Relaxed structures: Ti2AlC

A uniaxial stress strained Ti2AlC along [0001]. Positive strain is tensile. The atoms and the rest of the lattice relaxed, so that the only stress is the imposed one.

Ti2AlC (P63/mmc), relaxed in HSE06:
{"group": "P6_3/mmc", "cell": {"a": 3.044, "c": 13.649}, "sites": [["Al", "2c", "1/3", "2/3", 0.25], ["C", "2a", 0, 0, 0], ["Ti", "4f", "1/3", "2/3", 0.5833]]}

Ti2AlC (P63/mmc), -2% uniaxial strain along [0001], relaxed in r2SCAN:
{"group": "P6_3/mmc", "cell": {"a": 3.065, "c": 13.442}, "sites": [["Al", "2c", "1/3", "2/3", 0.25], ["C", "2a", 0, 0, 0], ["Ti", "4f", "1/3", "2/3", 0.5843]]}

Ti2AlC (P63/mmc), -2% uniaxial strain along [0001], relaxed in PBEsol:
{"group": "P6_3/mmc", "cell": {"a": 3.048, "c": 13.362}, "sites": [["Al", "2c", "1/3", "2/3", 0.25], ["C", "2a", 0, 0, 0], ["Ti", "4f", "1/3", "2/3", 0.5841]]}

Ti2AlC (P63/mmc), -2% uniaxial strain along [0001], relaxed in HSE06:
{"group": "P6_3/mmc", "cell": {"a": 3.054, "c": 13.376}, "sites": [["Al", "2c", "1/3", "2/3", 0.25], ["C", "2a", 0, 0, 0], ["Ti", "4f", "1/3", "2/3", 0.5841]]}

Ti2AlC (P63/mmc), -1% uniaxial strain along [0001], relaxed in r2SCAN:
{"group": "P6_3/mmc", "cell": {"a": 3.06, "c": 13.579}, "sites": [["Al", "2c", "1/3", "2/3", 0.25], ["C", "2a", 0, 0, 0], ["Ti", "4f", "1/3", "2/3", 0.5839]]}

Ti2AlC (P63/mmc), -1% uniaxial strain along [0001], relaxed in PBEsol:
{"group": "P6_3/mmc", "cell": {"a": 3.043, "c": 13.499}, "sites": [["Al", "2c", "1/3", "2/3", 0.25], ["C", "2a", 0, 0, 0], ["Ti", "4f", "1/3", "2/3", 0.5837]]}

Ti2AlC (P63/mmc), -1% uniaxial strain along [0001], relaxed in HSE06:
{"group": "P6_3/mmc", "cell": {"a": 3.049, "c": 13.512}, "sites": [["Al", "2c", "1/3", "2/3", 0.25], ["C", "2a", 0, 0, 0], ["Ti", "4f", "1/3", "2/3", 0.5837]]}

Ti2AlC (P63/mmc), +1% uniaxial strain along [0001], relaxed in r2SCAN:
{"group": "P6_3/mmc", "cell": {"a": 3.05, "c": 13.854}, "sites": [["Al", "2c", "1/3", "2/3", 0.25], ["C", "2a", 0, 0, 0], ["Ti", "4f", "1/3", "2/3", 0.5831]]}

Ti2AlC (P63/mmc), +1% uniaxial strain along [0001], relaxed in PBEsol:
{"group": "P6_3/mmc", "cell": {"a": 3.033, "c": 13.771}, "sites": [["Al", "2c", "1/3", "2/3", 0.25], ["C", "2a", 0, 0, 0], ["Ti", "4f", "1/3", "2/3", 0.5829]]}

Ti2AlC (P63/mmc), +1% uniaxial strain along [0001], relaxed in HSE06:
{"group": "P6_3/mmc", "cell": {"a": 3.04, "c": 13.785}, "sites": [["Al", "2c", "1/3", "2/3", 0.25], ["C", "2a", 0, 0, 0], ["Ti", "4f", "1/3", "2/3", 0.5828]]}

Ti2AlC (P63/mmc), +2% uniaxial strain along [0001], relaxed in r2SCAN:
{"group": "P6_3/mmc", "cell": {"a": 3.046, "c": 13.991}, "sites": [["Al", "2c", "1/3", "2/3", 0.25], ["C", "2a", 0, 0, 0], ["Ti", "4f", "1/3", "2/3", 0.5827]]}

Ti2AlC (P63/mmc), +2% uniaxial strain along [0001], relaxed in PBEsol:
{"group": "P6_3/mmc", "cell": {"a": 3.028, "c": 13.908}, "sites": [["Al", "2c", "1/3", "2/3", 0.25], ["C", "2a", 0, 0, 0], ["Ti", "4f", "1/3", "2/3", 0.5825]]}

Ti2AlC (P63/mmc), +2% uniaxial strain along [0001], relaxed in HSE06:
{"group": "P6_3/mmc", "cell": {"a": 3.036, "c": 13.922}, "sites": [["Al", "2c", "1/3", "2/3", 0.25], ["C", "2a", 0, 0, 0], ["Ti", "4f", "1/3", "2/3", 0.5824]]}

Ti2AlC (P63/mmc), +2% uniaxial strain along [0001], other dimensions held, relaxed in r2SCAN:
{"group": "P6_3/mmc", "cell": {"a": 3.055, "c": 13.991}, "sites": [["Al", "2c", "1/3", "2/3", 0.25], ["C", "2a", 0, 0, 0], ["Ti", "4f", "1/3", "2/3", 0.5825]]}

Ti2AlC (P63/mmc), +2% uniaxial strain along [0001], other dimensions held, relaxed in PBEsol:
{"group": "P6_3/mmc", "cell": {"a": 3.038, "c": 13.908}, "sites": [["Al", "2c", "1/3", "2/3", 0.25], ["C", "2a", 0, 0, 0], ["Ti", "4f", "1/3", "2/3", 0.5824]]}

Ti2AlC (P63/mmc), +2% uniaxial strain along [0001], other dimensions held, relaxed in HSE06:
{"group": "P6_3/mmc", "cell": {"a": 3.044, "c": 13.922}, "sites": [["Al", "2c", "1/3", "2/3", 0.25], ["C", "2a", 0, 0, 0], ["Ti", "4f", "1/3", "2/3", 0.5823]]}
